Computed properties of Ca6STeSe4 (C2/m)

This crystal was built from Mg6SSe5 (C2/m) by replacing 20% of the Se by Te in an ordered pattern, then replacing Mg by Ca.

How was it computed?
VASP relaxed the cell in r2SCAN, with PBE PAW potentials (S, Ca_sv, Se, Te), a 450 eV cutoff, Gaussian smearing of 0.1 eV. That geometry also served for the hybrid HSE06 (VASP). A copy was also relaxed with PBEsol (VASP).

Computing times, on virtual CPUs of a shared Intel Xeon server
Method | k-points | One run
r2SCAN (VASP) | 6×6×5 | 6.3 min on 16 CPUs
PBEsol (VASP) | 6×6×5 | 3.2 min on 4 CPUs
HSE06 (VASP) | 3×3×3 | 17 min on 16 CPUs
One run is the wall time to compute the 12-atom cell from scratch, at fixed geometry with those k-points, plus any analysis of its bands, orbitals and charges, which differs between methods.

Spin-orbit coupling is left out of the properties listed below, though the crystal holds Te. The formation energy's elemental references include the S8 molecule.

Where are the atoms?
data_Ca6STeSe4
_symmetry_space_group_name_H-M 'C2/m'
_symmetry_Int_Tables_number 12
_cell_length_a 7.329
_cell_length_b 12.691
_cell_length_c 7.317
_cell_angle_alpha 90
_cell_angle_beta 109.32
_cell_angle_gamma 90
loop_
_atom_site_label
_atom_site_fract_x
_atom_site_fract_y
_atom_site_fract_z
Ca1 0.7358 0 0.2593
Ca2 0.2612 0.1694 0.2575
S1 0 0.5 0.5
Te1 0 0 0
Se1 0 0.3327 0
Se2 0 0.165 0.5

Ca has 1 S at 2.85 to 2.96, 4 Se at 2.93 to 3.02 and 1 Te at 3.07 to 3.13 Å.

What does the calculation predict?
Method | Band gap (eV) | Formation energy (eV/atom) | Volume per atom (Å³) | Harmonic-mean hole mass (m_e)
r2SCAN | 2.35 | −2.254 | 26.76 | 0.47
HSE06 | 2.84 | n/a | n/a | n/a
PBEsol | 1.71 | −1.985 | 25.81 | 0.41

In r2SCAN the gap is indirect; the valence edge is mainly Se p and Te p; the conduction edge is mainly Ca d.

What is known of its stability?
At 0 K, the machine-learned potential PET-MAD-S 1.6 finds no imaginary vibration at the zone centre.